Relaxed structures: Ga2AsN

In Ga2AsN, a fraction x of the Ga atoms was replaced by Al. Every composition used one cell of 8 atoms with 4 of these sites, and the atoms and the lattice relaxed.

Ga2AsN (P-4m2), relaxed in PBE (SIESTA):
{"group": "P-4m2", "cell": {"a": 3.666, "c": 5.203}, "sites": [["As", "1a", 0, 0, 0], ["Ga", "2g", 0, 0.5, 0.3015], ["N", "1c", 0.5, 0.5, 0.5]]}

AlGa3As2N2 (Fmm2), relaxed in PBEsol (VASP):
{"group": "Fmm2", "cell": {"a": 7.126, "b": 7.186, "c": 10.134}, "sites": [["Al", "4a", 0, 0, 0.5362], ["As", "8c", 0, 0.2423, 0.376], ["Ga", "4a", 0, 0, 0.0223], ["Ga", "8b", 0.25, 0.25, 0.2226], ["N", "8d", 0.2456, 0, 0.6221]]}

AlGa3As2N2 (Fmm2), relaxed in PBE (SIESTA):
{"group": "Fmm2", "cell": {"a": 7.246, "b": 7.336, "c": 10.336}, "sites": [["Al", "4a", 0, 0, 0.5351], ["As", "8c", 0, 0.2408, 0.3769], ["Ga", "4a", 0, 0, 0.0204], ["Ga", "8b", 0.25, 0.25, 0.2236], ["N", "8d", 0.2435, 0, 0.6218]]}

AlGaAsN (Pmm2), relaxed in PBEsol (VASP):
{"group": "Pmm2", "cell": {"a": 3.517, "b": 3.623, "c": 5.032}, "sites": [["Al", "1a", 0, 0, 0.9355], ["As", "1b", 0, 0.5, 0.2445], ["Ga", "1d", 0.5, 0.5, 0.558], ["N", "1c", 0.5, 0, 0.7619]]}

AlGaAsN (Pmm2), relaxed in PBE (SIESTA):
{"group": "Pmm2", "cell": {"a": 3.571, "b": 3.691, "c": 5.118}, "sites": [["Al", "1a", 0, 0, 0.9387], ["As", "1b", 0, 0.5, 0.2417], ["Ga", "1d", 0.5, 0.5, 0.5552], ["N", "1c", 0.5, 0, 0.7645]]}

Al3GaAs2N2 (Fmm2), relaxed in PBEsol (VASP):
{"group": "Fmm2", "cell": {"a": 6.998, "b": 7.187, "c": 10.072}, "sites": [["Al", "4a", 0, 0, 0.9613], ["Al", "8b", 0.25, 0.25, 0.2826], ["As", "8d", 0.241, 0, 0.1272], ["Ga", "4a", 0, 0, 0.4753], ["N", "8c", 0, 0.2437, 0.8719]]}

Al3GaAs2N2 (Fmm2), relaxed in PBE (SIESTA):
{"group": "Fmm2", "cell": {"a": 7.096, "b": 7.306, "c": 10.225}, "sites": [["Al", "4a", 0, 0, 0.9623], ["Al", "8b", 0.25, 0.25, 0.2809], ["As", "8d", 0.2389, 0, 0.128], ["Ga", "4a", 0, 0, 0.4779], ["N", "8c", 0, 0.2411, 0.871]]}

Al2AsN (P-4m2), relaxed in PBE (SIESTA):
{"group": "P-4m2", "cell": {"a": 3.563, "c": 5.104}, "sites": [["Al", "2g", 0, 0.5, 0.315], ["As", "1a", 0, 0, 0], ["N", "1c", 0.5, 0.5, 0.5]]}
